Relaxed structures: CsNdHgSe3

In CsNdHgSe3, one Cs atom in 6 was replaced by K, Rb or Sr. All runs used one cell of 36 atoms, in which the atoms and the lattice relaxed.

CsNdHgSe3 (Cmcm), spin-polarized, relaxed in PBEsol (VASP):
{"group": "Cmcm", "cell": {"a": 4.318, "b": 15.818, "c": 11.112}, "sites": [["Cs", "4c", 0, 0.2542, 0.25], ["Hg", "4c", 0, 0.459, 0.75], ["Nd", "4a", 0, 0, 0], ["Se", "4c", 0, 0.0643, 0.75], ["Se", "8f", 0, 0.3775, 0.5463]]}

CsNdHgSe3 (Cmcm), spin-polarized, relaxed in r2SCAN (VASP):
{"group": "Cmcm", "cell": {"a": 4.385, "b": 16.052, "c": 11.335}, "sites": [["Cs", "4c", 0, 0.2569, 0.25], ["Hg", "4c", 0, 0.4544, 0.75], ["Nd", "4a", 0, 0, 0], ["Se", "4c", 0, 0.0597, 0.75], ["Se", "8f", 0, 0.3782, 0.5465]]}

CsNdHgSe3 (Cmcm), spin-polarized, relaxed in MS0 (VASP):
{"group": "Cmcm", "cell": {"a": 4.376, "b": 16.232, "c": 11.268}, "sites": [["Cs", "4c", 0, 0.2545, 0.25], ["Hg", "4c", 0, 0.4585, 0.75], ["Nd", "4a", 0, 0, 0], ["Se", "4c", 0, 0.0618, 0.75], ["Se", "8f", 0, 0.3803, 0.5487]]}

K substituting for Cs in CsNdHgSe3 (Cmcm), 1 in 6, spin-polarized, relaxed in PBEsol (VASP):
{"group": "Amm2", "cell": {"a": 11.122, "b": 12.956, "c": 15.651}, "sites": [["Cs", "2b", 0.5, 0, 0.0793], ["Cs", "4d", 0, 0.1668, 0.0881], ["Cs", "4e", 0.5, 0.1671, 0.5792], ["Hg", "2a", 0, 0, 0.8753], ["Hg", "2b", 0.5, 0, 0.7904], ["Hg", "4d", 0, 0.168, 0.3726], ["Hg", "4e", 0.5, 0.1665, 0.2922], ["K", "2a", 0, 0, 0.5812], ["Nd", "4c", 0.2495, 0, 0.3345], ["Nd", "8f", 0.2496, 0.1667, 0.8338], ["Se", "2a", 0, 0, 0.2684], ["Se", "2b", 0.5, 0, 0.3985], ["Se", "4c", 0.2036, 0, 0.9573], ["Se", "4c", 0.2953, 0, 0.7101], ["Se", "4d", 0, 0.164, 0.7667], ["Se", "4e", 0.5, 0.1663, 0.8976], ["Se", "8f", 0.2008, 0.1662, 0.4582], ["Se", "8f", 0.2962, 0.1663, 0.2106]]}

K substituting for Cs in CsNdHgSe3 (Cmcm), 1 in 6, spin-polarized, relaxed in r2SCAN (VASP):
{"group": "Amm2", "cell": {"a": 11.329, "b": 13.141, "c": 15.877}, "sites": [["Cs", "2b", 0.5, 0, 0.0767], ["Cs", "4d", 0, 0.1664, 0.0902], ["Cs", "4e", 0.5, 0.1673, 0.5766], ["Hg", "2a", 0, 0, 0.8784], ["Hg", "2b", 0.5, 0, 0.7858], ["Hg", "4d", 0, 0.1675, 0.3772], ["Hg", "4e", 0.5, 0.1664, 0.288], ["K", "2a", 0, 0, 0.5879], ["Nd", "4c", 0.2495, 0, 0.3347], ["Nd", "8f", 0.2495, 0.1668, 0.8336], ["Se", "2a", 0, 0, 0.2726], ["Se", "2b", 0.5, 0, 0.3945], ["Se", "4c", 0.2032, 0, 0.9562], ["Se", "4c", 0.2953, 0, 0.7105], ["Se", "4d", 0, 0.1644, 0.7704], ["Se", "4e", 0.5, 0.1662, 0.8932], ["Se", "8f", 0.2008, 0.1662, 0.4577], ["Se", "8f", 0.2963, 0.1662, 0.2113]]}
